Relaxed structures: CdO

The outermost plane of Cd on both faces of a (001) film of CdO was replaced by Mg, Zn or Sr. The film has 10 atoms in its cell. They relaxed, at the in-plane lattice that an earlier step gave it.

A (001) film of CdO, about 12 Å thick, with Mg for the outermost Cd, relaxed in PBEsol (Quantum ESPRESSO):
10
Lattice="3.3284 0 0 0 3.3284 0 0 0 22.4283" pbc="T T F"
O 0 0 6.637
Mg 1.664 1.664 6.788
O 1.664 1.664 8.841
Cd 0 0 8.89
O 0 0 11.214
Cd 1.664 1.664 11.214
Cd 0 0 13.539
O 1.664 1.664 13.588
Mg 1.664 1.664 15.64
O 0 0 15.792

A (001) film of CdO, about 12 Å thick, with Zn for the outermost Cd, relaxed in PBEsol (Quantum ESPRESSO):
10
Lattice="3.3284 0 0 0 3.3284 0 0 0 22.4283" pbc="T T F"
O 0 0 6.644
Zn 1.664 1.664 6.787
O 1.664 1.664 8.837
Cd 0 0 8.874
O 0 0 11.214
Cd 1.664 1.664 11.214
Cd 0 0 13.554
O 1.664 1.664 13.592
Zn 1.664 1.664 15.642
O 0 0 15.784

A (001) film of CdO, about 12 Å thick, with Sr for the outermost Cd, relaxed in PBEsol (Quantum ESPRESSO):
10
Lattice="3.3284 0 0 0 3.3284 0 0 0 22.4283" pbc="T T F"
Sr 1.664 1.664 6.417
O 0 0 6.458
Cd 0 0 8.863
O 1.664 1.664 8.882
O 0 0 11.214
Cd 1.664 1.664 11.214
O 1.664 1.664 13.546
Cd 0 0 13.565
O 0 0 15.97
Sr 1.664 1.664 16.012
